Relaxed structures: YSc5N6

In YSc5N6, a fraction x of the Sc atoms was replaced by Al. Every composition used one cell of 12 atoms with 5 of these sites, and the atoms and the lattice relaxed.

YSc5N6 (C2/m), relaxed in r2SCAN (VASP):
{"group": "C2/m", "cell": {"a": 16.822, "b": 3.238, "c": 5.613, "beta": 109.48}, "sites": [["N", "4i", 0.0853, 0.5, 0.2438], ["N", "4i", 0.088, 0, 0.7635], ["N", "4i", 0.2492, 0.5, 0.7454], ["Sc", "2a", 0, 0, 0], ["Sc", "4i", 0.1679, 0.5, 0.0034], ["Sc", "4i", 0.169, 0, 0.5002], ["Y", "2d", 0, 0.5, 0.5]]}

YSc4AlN6 (C2/m), relaxed in r2SCAN (VASP):
{"group": "C2/m", "cell": {"a": 16.583, "b": 3.191, "c": 5.548, "beta": 109.17}, "sites": [["Al", "2a", 0, 0, 0], ["N", "4i", 0.0794, 0.5, 0.9328], ["N", "4i", 0.0873, 0, 0.4082], ["N", "4i", 0.2486, 0.5, 0.7557], ["Sc", "4i", 0.1664, 0.5, 0.3302], ["Sc", "4i", 0.1674, 0, 0.8385], ["Y", "2d", 0, 0.5, 0.5]]}

YSc2Al3N6 (Cm), relaxed in r2SCAN (VASP):
{"group": "Cm", "cell": {"a": 16.345, "b": 3.128, "c": 5.361, "beta": 105.45}, "sites": [["Al", "2a", 0.0306, 0, 0.0706], ["Al", "2a", 0.1738, 0.5, 0.0199], ["Al", "2a", 0.3166, 0.5, 0.5029], ["N", "2a", 0.0845, 0, 0.7935], ["N", "2a", 0.0915, 0.5, 0.2446], ["N", "2a", 0.2436, 0.5, 0.7568], ["N", "2a", 0.2445, 0, 0.237], ["N", "2a", 0.3802, 0, 0.6512], ["N", "2a", 0.4303, 0.5, 0.1868], ["Sc", "2a", 0.1698, 0, 0.5276], ["Sc", "2a", 0.3416, 0, 0.9912], ["Y", "2a", 0.493, 0, 0.5179]]}

YScAl4N6 (Cm), relaxed in r2SCAN (VASP):
{"group": "Cm", "cell": {"a": 15.671, "b": 3.014, "c": 5.405, "beta": 108.85}, "sites": [["Al", "2a", 0.1631, 0.5, 0.3072], ["Al", "2a", 0.1734, 0, 0.8628], ["Al", "2a", 0.3295, 0.5, 0.1501], ["Al", "2a", 0.4984, 0.5, 0.9949], ["N", "2a", 0.0888, 0.5, 0.938], ["N", "2a", 0.0944, 0, 0.3837], ["N", "2a", 0.2422, 0.5, 0.7731], ["N", "2a", 0.2506, 0, 0.2356], ["N", "2a", 0.4124, 0, 0.0781], ["N", "2a", 0.4152, 0.5, 0.6106], ["Sc", "2a", 0.3263, 0, 0.6642], ["Y", "2a", 0.0058, 0.5, 0.5016]]}

YAl5N6 (C2/m), relaxed in r2SCAN (VASP):
{"group": "C2/m", "cell": {"a": 15.485, "b": 2.973, "c": 5.177, "beta": 109.53}, "sites": [["Al", "2a", 0, 0, 0], ["Al", "4i", 0.1694, 0.5, 0.3321], ["Al", "4i", 0.1718, 0, 0.8433], ["N", "4i", 0.0887, 0.5, 0.9434], ["N", "4i", 0.0962, 0, 0.4088], ["N", "4i", 0.2481, 0.5, 0.7555], ["Y", "2d", 0, 0.5, 0.5]]}
